Relaxed structures: Cu2ZnGeTe4

One point defect at a time was put into strained Cu2ZnGeTe4: Ge-on-Zn antisite; Ar interstitial. The perfect cell has 40 atoms. Its lattice was held, and the atoms relaxed.

Cu2ZnGeTe4 (I-4), under +0.8% of biaxial strain in the (001) plane, relaxed in PBEsol:
{"group": "I-4", "cell": {"a": 6.023, "c": 11.796}, "sites": [["Cu", "2a", 0, 0, 0], ["Cu", "2d", 0, 0.5, 0.75], ["Ge", "2b", 0, 0, 0.5], ["Te", "8g", 0.235, 0.7519, 0.8728], ["Zn", "2c", 0, 0.5, 0.25]]}

A neutral Ge-on-Zn antisite in Cu2ZnGeTe4 (I-4), under +0.8% of biaxial strain in the (001) plane, 40-atom cell, spin-polarized, relaxed in PBEsol:
{"group": "I-4", "cell": {"a": 13.468, "c": 11.796}, "sites": [["Cu", "2b", 0, 0, 0.5], ["Cu", "2d", 0, 0.5, 0.75], ["Cu", "8g", 0.0997, 0.8011, 0.2512], ["Cu", "8g", 0.1028, 0.2997, 0.9969], ["Ge", "2a", 0, 0, 0], ["Ge", "2c", 0, 0.5, 0.25], ["Ge", "8g", 0.1002, 0.2972, 0.5027], ["Te", "8g", 0.045, 0.1459, 0.3728], ["Te", "8g", 0.0485, 0.6636, 0.1186], ["Te", "8g", 0.0528, 0.6449, 0.6284], ["Te", "8g", 0.0551, 0.1529, 0.8722], ["Te", "8g", 0.2439, 0.7456, 0.3715], ["Zn", "8g", 0.1001, 0.8001, 0.7501]]}

A neutral Ar interstitial in Cu2ZnGeTe4 (I-4), under +0.8% of biaxial strain in the (001) plane, 40-atom cell, relaxed in PBEsol (doubtful: a reported test of magnetic order or of stability may not show what is said of it):
41
Lattice="-3.0116 -9.0348 5.8978 9.0348 -3.0116 5.8978 -9.0348 3.0116 5.8978" pbc="T T T"
Zn -3.064 0.078 2.848
Cu -0.159 -2.996 3.049
Te -1.605 -1.461 4.42
Te 1.387 -4.394 4.527
Cu -2.102 -3.825 5.073
Ge 0.095 -0.034 5.839
Ge 0.117 -6.224 5.907
Cu 3.066 -2.972 5.873
Ge -6.19 0.183 5.912
Ar -4.119 -3.238 6.982
Te 4.471 -4.515 7.315
Te 1.681 -7.668 7.441
Te -4.451 -7.449 7.357
Te -1.375 -4.724 7.368
Te 1.661 -1.501 7.377
Te -7.86 1.628 7.407
Te -5.176 -0.624 8.162
Zn -0.067 -9.083 8.817
Cu -2.99 -6.026 8.849
Cu 3.092 -6.035 8.781
Zn 0.094 -3.054 8.778
Cu -2.877 0.081 8.874
Zn -6.148 -2.963 9.056
Te 4.664 -7.591 10.015
Te 1.595 -4.615 10.248
Te -1.459 -1.475 10.207
Te 1.578 -10.506 10.343
Te -7.521 -7.419 10.29
Te -1.448 -7.415 10.289
Te -10.517 -4.673 10.267
Te -4.517 -4.602 10.29
Cu 5.906 -11.98 11.72
Cu 0.075 -5.987 11.735
Ge -2.973 -3.021 11.738
Ge 3.074 -8.884 11.776
Cu -5.961 -6.071 11.769
Te -4.522 -7.6 13.195
Te -1.361 -4.517 13.216
Te 1.463 -7.407 13.311
Zn -2.856 -6.173 14.551
Cu 0.077 -9.004 14.69
